Computed properties of TaNbW8Mo2 (Cm)

This crystal was modelled from NbW4Mo (Amm2; itself made from W by substitution) by replacing 50% of the Nb by Ta in an ordered pattern.

Method
We optimised the atoms and lattice with plane-wave r2SCAN in our DFT code, keeping the symmetry. For comparison we relaxed it with the hybrid HSE06 (our DFT code) and PBEsol (our DFT code).

Computing times, on virtual CPUs of a shared AMD EPYC server
Method | k-points | One run
r2SCAN (our DFT code) | 6×6×5 | 2.9 min on 1 CPU
PBEsol (our DFT code) | 6×6×5 | 91 s on 1 CPU
rSCAN (VASP) | 6×6×5 | not given
HSE06 (our DFT code) | 6×6×5 | 1.9 min on 8 CPUs
HSE12s+SOC (our DFT code) | 6×6×5 | 11 min on 16 CPUs
One run is the wall time to compute the 12-atom cell from scratch, at fixed geometry with those k-points, plus any analysis of its bands, orbitals and charges, which differs between methods.

HSE06 tends to make a metal's bands too wide and its moments too large, so a GGA is often nearer to measurement. The density of states is a broadened average over interpolated bands, and can be 20% or more from the value at the Fermi level itself. The k-mesh alone can make changes of about 3% in the density of states, so its trend here is hardly resolved.

Properties
Formation energy (eV/atom): r2SCAN gives −0.062, HSE06 gives −0.067, PBEsol gives −0.064
Volume per atom (Å³): r2SCAN gives 16.14, HSE06 gives 16.02, PBEsol gives 15.88
Bulk modulus (GPa): PBEsol gives 294
Density of states within 0.4 eV of E_F (states/eV per atom): r2SCAN gives 0.41, HSE06 gives 0.34, PBEsol gives 0.44

It has no band gap in r2SCAN. It has none in HSE06 or HSE12s+SOC either.

Stability
At 0 K, r2SCAN finds no imaginary vibration at the zone centre.

Structure
The crystal is monoclinic (Cm). Its primitive cell in POSCAR format:
TaNbW8Mo2
1.0
4.519 3.1804 0.0001
-4.519 3.1804 0.0001
0 -1.5899 6.7376
Ta Nb Mo W
1 1 2 8
Direct
0.1664 0.6664 0.6657
0.6665 0.1665 0.6657
0.3323 0.8323 0.3287
0.832 0.332 0.3285
0.0006 0.9995 0.0003
0.4995 0.5006 0.0003
0.8339 0.8326 0.333
0.3326 0.3339 0.333
0.1667 0.1667 0.6668
0.6667 0.6667 0.6668
0.0012 0.5012 0.0054
0.5015 0.0015 0.0056